ZrTaGaC (P3m1)

ZrTaGaC was derived from TiNbGaC (P-6m2) by replacing Ti by Zr, then rearranging the Zr and Nb atoms into a pattern of space group P3m1, then replacing Nb by Ta.

The geometry is from r2SCAN (our DFT code, 500 eV cutoff) under symmetry constraints. Values from the hybrid HSE06 (our DFT code) and the machine-learned potential MACE-MPA-0 follow a separate relaxation.

Computing times, on virtual CPUs of a shared AMD EPYC server
Method | k-points | One run
r2SCAN (our DFT code) | 12×12×1 | 1.9 min on 1 CPU
r2SCAN (VASP) | 12×12×1 | not given
TM (VASP) | 12×12×1 | not given
r2SCAN+rVV10 (our DFT code) | 12×12×1 | 80 s on 1 CPU
HSE06 (our DFT code) | 11×11×1 | 1.9 min on 12 CPUs
MACE-MPA-0 | n/a | under 1 s on 1 CPU
One run is the wall time to compute the 16-atom cell from scratch, at fixed geometry with those k-points, plus any analysis of its bands, orbitals and charges, which differs between methods.

The formation energy's elemental references include diamond-cubic C. HSE06 tends to make a metal's bands too wide and its moments too large, so a GGA is often nearer to measurement. The density of states is a broadened average over interpolated bands, and can be 20% or more from the value at the Fermi level itself.

Formation energy (eV/atom): r2SCAN gives −0.748, HSE06 gives −0.783, MACE-MPA-0 gives −0.648
Volume per atom (Å³): r2SCAN gives 15.39, HSE06 gives 15.32, MACE-MPA-0 gives 15.64
Bulk modulus (GPa): MACE-MPA-0 gives 149
Density of states within 0.4 eV of E_F (states/eV per atom): r2SCAN gives 0.31, HSE06 gives 0.25

It has no band gap in r2SCAN, and the states at the Fermi level are mainly Zr d and Ta d. It has none in HSE06 either.

At 0 K, MACE-MPA-0 finds no imaginary vibration in a supercell of 64 atoms.

Trigonal, P3m1 (No. 156), with a = 3.198 Å, c = 27.803 Å
C 1c (2/3, 1/3, 0.1206), 1c (2/3, 1/3, 0.6205), 1c (2/3, 1/3, 0.3827), 1c (2/3, 1/3, 0.8700)
Zr 1a (0, 0, 0.1692), 1a (0, 0, 0.6691), 1a (0, 0, 0.3344), 1b (1/3, 2/3, 0.9188)
Ta 1a (0, 0, 0.8281), 1b (1/3, 2/3, 0.0785), 1b (1/3, 2/3, 0.5780), 1b (1/3, 2/3, 0.4252)
Ga 1a (0, 0, 0.0009), 1a (0, 0, 0.5016), 1b (1/3, 2/3, 0.2518), 1b (1/3, 2/3, 0.7507)